Computed properties of SbSe2S3F (P1)

SbSe2S3F was modelled from AsS5F (P1) by replacing 40% of the S by Se in an ordered pattern, then replacing As by Sb.

How was it computed?
rVV10: plane-wave DFT (our DFT code), gave the structure
G0W0@r2SCAN: many-body GW (VASP), at the rVV10 geometry

Computing times, on virtual CPUs of a shared AMD EPYC server
Method | k-points | One run
rVV10 (our DFT code) | 6×6×3 | 55 s on 1 CPU
r2SCAN+D3(BJ) (VASP) | 6×6×3 | not given
HISS (our DFT code) | 3×4×2 | 59 s on 1 CPU
HSE06+D3(BJ) (our DFT code) | 4×4×2 | 77 s on 1 CPU
G0W0@r2SCAN (VASP) | 4×4×2 | not given
evGW0@r2SCAN (VASP) | 2×2×1 | not given
One run is the wall time to compute the 7-atom cell from scratch, at fixed geometry with those k-points, plus any analysis of its bands, orbitals and charges, which differs between methods. Semilocal runs correct the energies, forces and stresses of HSE06+D3(BJ) (our DFT code) for a coarse k-mesh, and a single run's time leaves them out.

The G0W0@r2SCAN gap is rough, as its basis and k-mesh aren't fully converged. Spin-orbit coupling is left out of the properties listed below, though the crystal holds Sb. The formation energy's elemental references include the S8 molecule. The geometry comes from the rVV10 functional, which tends to make lattice constants too large, by up to about 3%.

What does the calculation predict?
Property | rVV10 | G0W0@r2SCAN
Band gap (eV) | 0.44 | 1.49
Formation energy (eV/atom) | −0.463 | n/a
Volume per atom (Å³) | 24.86 | n/a
Bulk modulus (GPa) | 18 | n/a

In rVV10 the gap is indirect; the valence edge is mainly S p and Se p; the conduction edge is mainly Se p and S p. The self-consistent evGW0@r2SCAN in the program VASP gives a band gap of 1.65 eV. BEEF-vdW in the program VASP has no result, as its relaxation didn't settle in 14 steps. Local-orbital LDA in the program CP2K has no result, as its relaxation didn't settle in 14 steps.

What is known of its stability?
At 0 K, rVV10 finds no imaginary vibration at the zone centre.

Where are the atoms?
The crystal is triclinic (P1). Its primitive cell in extended XYZ format, in Å:
7
Lattice="4.7874 0.0783 -0.5599 -0.4982 4.2148 0.0536 -1.295 -1.8375 8.76" pbc="T T T"
F 1.84 3.369 0.263
S -0.584 -0.5 6.742
S 0.731 2.252 4.388
S 2.163 1.183 3.328
Se 3.71 2.657 2.454
Se 2.309 0.449 7.09
Sb 0.497 0.095 0.128